Relaxed structures: Bi4InSbTe9

One point defect at a time was put into Bi4InSbTe9: Te vacancy (site 4 of 9); Bi vacancy (site 4 of 4). The perfect cell has 30 atoms. Its lattice was held, and the atoms relaxed.

Bi4InSbTe9 (P1), relaxed in PBE+D3(BJ):
30
Lattice="0 -8.7026 0 10.1077 -2.1756 0.0968 1.3656 2.1756 11.1729" pbc="T T T"
Te 3.911 -6.533 0.768
Te 3.911 -2.181 0.768
Sb 8.255 -8.697 1.55
Sb 8.255 -4.345 1.55
Bi 2.312 -8.711 2.211
Bi 2.312 -4.359 2.211
Te 6.709 -6.525 2.944
Te 6.709 -2.174 2.944
Te 0.453 -6.532 3.699
Te 0.453 -2.181 3.699
Te 4.313 -4.348 4.547
Te 4.313 0.003 4.547
Bi 8.71 -6.533 5.28
Bi 8.71 -2.182 5.28
Bi 2.707 -6.518 5.977
Bi 2.707 -2.167 5.977
Te 7.23 -8.708 6.815
Te 7.23 -4.356 6.815
Te 10.918 -6.536 7.639
Te 10.918 -2.185 7.639
Te 4.749 -6.526 8.264
Te 4.749 -2.175 8.264
In 9.18 -8.696 9.039
In 9.18 -4.345 9.039
Bi 3.182 -4.348 9.719
Bi 3.182 0.003 9.719
Te 7.773 -6.519 10.448
Te 7.773 -2.168 10.448
Te 11.384 -4.349 11.259
Te 11.384 0.002 11.259

A neutral Te vacancy (site 4 of 9) in Bi4InSbTe9 (P1), 30-atom cell, relaxed in PBE+D3(BJ):
29
Lattice="0 -8.7026 0 10.1077 -2.1756 0.0968 1.3656 2.1756 11.1729" pbc="T T T"
Te 10.054 -6.519 0.105
Te 0.021 0.005 0.051
Te 3.904 -6.552 0.806
Te 3.9 -2.161 0.807
Sb 8.241 -4.35 1.546
Sb 8.252 -8.694 1.574
Bi 2.324 -4.355 2.234
Bi 2.192 -0.013 2.201
Te 6.693 -6.544 2.955
Te 6.704 -2.145 2.971
Te 10.542 -8.695 3.825
Te 10.543 -4.362 3.813
Te 4.27 -4.354 4.607
Bi 8.671 -6.529 5.271
Bi 8.698 -2.179 5.287
Bi 2.695 -6.632 5.968
Bi 2.678 -2.093 5.954
Te 7.126 -8.701 6.714
Te 7.212 -4.355 6.823
Te 0.939 -4.367 7.464
Te 10.946 -2.159 7.655
Te 4.779 -2.159 8.23
Te 4.763 -6.534 8.255
In 9.111 -8.669 8.937
In 9.217 -4.384 9.039
Bi 3.265 -4.325 9.714
Bi 3.223 -0.018 9.724
Te 7.787 -2.167 10.435
Te 7.769 -6.53 10.463

A neutral Bi vacancy (site 4 of 4) in Bi4InSbTe9 (P1), 30-atom cell, relaxed in PBE+D3(BJ):
29
Lattice="0 -8.7026 0 10.1077 -2.1756 0.0968 1.3656 2.1756 11.1729" pbc="T T T"
Te 4.195 -2.361 0.652
Te 3.675 -6.82 0.978
Sb 8.249 -8.63 1.565
Sb 8.172 -4.264 1.662
Bi 2.33 -4.482 2.198
Te 6.687 -6.497 3.007
Te 6.71 -2.106 3.065
Te 0.468 -6.556 3.639
Te 0.446 -2.064 3.586
Te 4.297 -0.061 4.405
Te 4.326 -4.358 4.538
Bi 8.9 -6.509 5.157
Bi 8.743 -2.163 5.364
Bi 2.824 -6.645 5.852
Bi 2.693 -2.131 5.904
Te 7.256 -8.633 6.834
Te 7.29 -4.321 6.886
Te 11.015 -6.672 7.539
Te 10.916 -2.174 7.719
Te 4.736 -2.176 8.231
Te 4.765 -6.501 8.255
In 9.49 -4.591 8.799
In 9.009 -8.585 9.188
Bi 3.26 -0.014 9.708
Bi 3.215 -4.374 9.809
Te 7.729 -6.24 10.469
Te 7.351 -1.992 10.67
Te 11.203 0.019 11.167
Te 11.321 -4.286 11.252
